Relaxed structures: Mg2ScCu

In Mg2ScCu, one Mg atom in 16 (12-fold site) was replaced by Li or Cd. All runs used one cell of 32 atoms, in which the atoms and the lattice relaxed.

Mg2ScCu (C2/m), relaxed in r2SCAN:
{"group": "C2/m", "cell": {"a": 6.34, "b": 6.34, "c": 8.393, "beta": 112.19}, "sites": [["Cu", "4h", 0, 0.2504, 0.5], ["Mg", "4e", 0.25, 0.25, 0], ["Mg", "4i", 0.1471, 0.5, 0.294], ["Sc", "4i", 0.1512, 0, 0.3026]]}

Mg2ScCu (C2/m), relaxed in PBEsol:
{"group": "C2/m", "cell": {"a": 6.298, "b": 6.297, "c": 8.342, "beta": 112.18}, "sites": [["Cu", "4h", 0, 0.2496, 0.5], ["Mg", "4e", 0.25, 0.25, 0], ["Mg", "4i", 0.1472, 0.5, 0.2945], ["Sc", "4i", 0.151, 0, 0.3019]]}

Mg2ScCu (C2/m), relaxed in HSE06:
{"group": "C2/m", "cell": {"a": 6.376, "b": 6.379, "c": 8.432, "beta": 112.21}, "sites": [["Cu", "4h", 0, 0.2504, 0.5], ["Mg", "4e", 0.25, 0.25, 0], ["Mg", "4i", 0.1476, 0.5, 0.2951], ["Sc", "4i", 0.1497, 0, 0.2995]]}

Li substituting for Mg (12-fold site) in Mg2ScCu (C2/m), 1 in 16, relaxed in r2SCAN:
32
Lattice="2.2387 2.2435 -7.76 0.0005 -8.9727 0.0005 -8.9546 0.0005 0.0002" pbc="T T T"
Mg -4.496 -2.234 -7.757
Mg -4.495 2.237 -7.758
Mg -4.474 -4.484 -5.48
Mg -0.002 -4.483 -5.485
Mg -4.485 -0.002 -5.488
Mg 0.008 -0.002 -5.493
Sc -6.716 -6.718 -5.4
Sc -2.237 -6.732 -5.417
Sc -6.718 -2.254 -5.394
Sc -2.236 -2.24 -5.413
Cu -4.475 -6.728 -3.88
Cu -0.005 -6.726 -3.887
Cu -6.71 -4.489 -3.872
Cu -2.24 -4.488 -3.879
Cu -4.474 -2.242 -3.874
Cu -0.006 -2.243 -3.866
Cu -6.71 0 -3.893
Cu -2.242 0 -3.886
Sc 0.001 -4.498 -2.359
Sc 0.002 0.012 -2.365
Mg -6.713 -6.732 -2.274
Mg -2.241 -6.731 -2.279
Sc -4.478 -4.483 -2.342
Mg -6.724 -2.24 -2.266
Mg -2.231 -2.241 -2.272
Sc -4.479 -0.003 -2.346
Mg -4.477 -6.729 0
Mg 0 -6.73 0
Mg -2.22 -4.479 -0.002
Mg -4.477 -2.243 0
Li 0 -2.243 0
Mg -2.22 -0.008 -0.002

Li substituting for Mg (12-fold site) in Mg2ScCu (C2/m), 1 in 16, relaxed in PBEsol:
32
Lattice="2.2233 2.2285 -7.7134 0.0001 -8.9127 0.0004 -8.8921 0.0001 0.0003" pbc="T T T"
Mg -4.47 -2.214 -7.711
Mg -4.469 2.216 -7.712
Mg -4.457 -0.002 -5.453
Mg 0.012 -0.002 -5.458
Sc -6.669 -6.672 -5.371
Sc -2.222 -6.687 -5.39
Mg -4.444 -4.454 -5.444
Mg -0.002 -4.453 -5.45
Sc -6.669 -2.24 -5.366
Sc -2.222 -2.224 -5.387
Cu -4.444 -6.683 -3.855
Cu -0.005 -6.682 -3.866
Cu -2.225 -4.458 -3.857
Cu -6.663 -0.001 -3.865
Cu -2.226 -0.001 -3.864
Cu -6.663 -4.459 -3.847
Cu -4.443 -2.227 -3.849
Cu -0.006 -2.227 -3.847
Mg -6.667 -6.688 -2.263
Mg -2.225 -6.686 -2.269
Sc -4.447 -4.453 -2.323
Sc 0 -4.468 -2.342
Mg -6.681 -2.225 -2.255
Mg -2.212 -2.226 -2.26
Sc -4.447 -0.003 -2.326
Sc 0.001 0.012 -2.347
Mg -4.446 -6.684 0
Mg 0 -6.684 0
Mg -2.2 -4.444 -0.001
Mg -4.446 -2.228 0
Li 0 -2.228 0
Mg -2.199 -0.014 -0.001

Li substituting for Mg (12-fold site) in Mg2ScCu (C2/m), 1 in 16, relaxed in HSE06:
32
Lattice="2.2523 2.2572 -7.7922 0.0002 -9.0273 0.0005 -9.0086 0.0002 0.0003" pbc="T T T"
Mg -4.524 -2.245 -7.789
Mg -4.523 2.248 -7.789
Sc -2.251 -6.773 -5.464
Mg -4.501 -4.511 -5.494
Mg -0.002 -4.51 -5.501
Sc -2.25 -2.252 -5.461
Mg -4.512 -0.003 -5.503
Mg 0.008 -0.002 -5.509
Sc -6.757 -6.757 -5.447
Sc -6.759 -2.269 -5.442
Cu -4.501 -6.769 -3.897
Cu -0.006 -6.767 -3.903
Cu -6.75 -4.516 -3.888
Cu -2.255 -4.515 -3.894
Cu -4.501 -2.257 -3.889
Cu -0.007 -2.257 -3.88
Cu -6.749 0.001 -3.912
Cu -2.255 0 -3.902
Mg -6.754 -6.774 -2.29
Mg -2.255 -6.772 -2.297
Sc -4.505 -4.51 -2.327
Sc 0.001 -4.526 -2.344
Mg -6.765 -2.254 -2.282
Mg -2.245 -2.254 -2.288
Sc -4.506 -0.004 -2.331
Sc 0.003 0.013 -2.35
Mg -4.504 -6.77 0
Mg 0 -6.77 0
Mg -2.233 -4.504 -0.003
Mg -4.504 -2.257 0
Li 0 -2.257 0
Mg -2.233 -0.011 -0.003

Cd substituting for Mg (12-fold site) in Mg2ScCu (C2/m), 1 in 16, relaxed in r2SCAN:
32
Lattice="2.2474 2.238 -7.7153 -0.0008 -8.9501 0.0004 -8.9841 -0.0008 0.0014" pbc="T T T"
Mg 0.016 -2.21 -7.704
Mg 0.016 2.211 -7.713
Mg -4.501 -4.479 -5.458
Mg 0.009 -4.483 -5.459
Mg -4.5 0.005 -5.453
Mg 0.011 0.009 -5.454
Sc -6.735 -6.74 -5.394
Sc -2.249 -6.715 -5.384
Sc -6.729 -2.209 -5.397
Sc -2.253 -2.235 -5.387
Cu -4.498 -6.712 -3.855
Cu 0.004 -6.712 -3.854
Cu -6.742 -4.476 -3.859
Cu -2.24 -4.476 -3.858
Cu -4.497 -2.234 -3.866
Cu 0.004 -2.236 -3.918
Cu -6.741 -0.002 -3.796
Cu -2.24 -0.004 -3.847
Mg -6.747 -6.705 -2.254
Mg -2.237 -6.709 -2.255
Sc -4.489 -4.473 -2.329
Sc -0.003 -4.448 -2.319
Mg -6.748 -2.246 -2.26
Mg -2.237 -2.243 -2.26
Sc -4.484 -0.003 -2.327
Sc -0.008 -0.028 -2.317
Mg -4.493 -6.713 0.001
Mg -0.001 -6.713 0
Mg -6.753 -4.449 0
Mg -4.492 -2.238 0.001
Cd 0 -2.238 0
Mg -6.753 -0.028 -0.009

Cd substituting for Mg (12-fold site) in Mg2ScCu (C2/m), 1 in 16, relaxed in PBEsol:
32
Lattice="2.2317 2.2226 -7.6689 -0.0009 -8.8876 0.0006 -8.9212 -0.0009 0.0015" pbc="T T T"
Mg 0.019 -2.191 -7.659
Mg 0.019 2.193 -7.667
Sc -6.688 -6.693 -5.367
Sc -2.233 -6.668 -5.357
Mg 0.009 -4.452 -5.423
Mg -4.469 -4.447 -5.421
Sc -6.682 -2.195 -5.37
Sc -2.238 -2.22 -5.36
Mg -4.471 0.005 -5.418
Mg 0.014 0.009 -5.42
Cu 0.003 -2.219 -3.891
Cu -4.467 -6.665 -3.832
Cu 0.004 -6.665 -3.831
Cu -6.695 -4.445 -3.835
Cu -2.224 -4.445 -3.834
Cu -4.466 -2.218 -3.841
Cu -6.693 -0.003 -3.776
Cu -2.224 -0.004 -3.826
Sc -4.458 -4.441 -2.309
Sc -0.003 -4.417 -2.299
Sc -4.452 -0.002 -2.307
Sc -0.008 -0.028 -2.297
Mg -6.699 -6.658 -2.244
Mg -2.222 -6.663 -2.246
Mg -6.704 -2.231 -2.248
Mg -2.219 -2.227 -2.249
Mg -4.461 -6.666 0.001
Mg -0.001 -6.666 0
Mg -6.709 -4.415 0
Mg -4.461 -2.222 0.001
Cd 0 -2.222 0
Mg -6.709 -0.031 -0.009

Cd substituting for Mg (12-fold site) in Mg2ScCu (C2/m), 1 in 16, relaxed in HSE06:
32
Lattice="2.2608 2.2518 -7.7545 0.0011 -9.0065 0.0005 -9.0386 0.0011 0.0016" pbc="T T T"
Mg 0.012 2.229 -7.752
Mg 0.013 -2.227 -7.743
Mg -4.527 -4.506 -5.477
Mg 0.011 -4.511 -5.478
Mg -4.525 0.005 -5.472
Mg 0.009 0.008 -5.472
Sc -6.774 -6.78 -5.444
Sc -2.261 -6.755 -5.434
Sc -2.266 -2.25 -5.435
Sc -6.77 -2.222 -5.446
Cu -4.524 -6.753 -3.876
Cu 0.005 -6.754 -3.875
Cu -6.781 -4.503 -3.877
Cu -2.252 -4.504 -3.876
Cu -4.525 -2.248 -3.885
Cu 0.004 -2.249 -3.935
Cu -2.253 -0.003 -3.867
Cu -6.782 -0.001 -3.818
Mg -2.249 -6.751 -2.275
Mg -6.787 -6.746 -2.275
Sc -4.516 -4.502 -2.318
Sc -0.002 -4.477 -2.308
Mg -6.786 -2.259 -2.28
Mg -2.252 -2.256 -2.28
Sc -4.512 0 -2.318
Sc -0.007 -0.028 -2.307
Mg -4.518 -6.754 0.001
Mg 0.001 -6.755 0
Mg -6.789 -4.48 -0.001
Mg -4.519 -2.251 0.001
Cd 0 -2.252 0
Mg -6.79 -0.024 -0.009
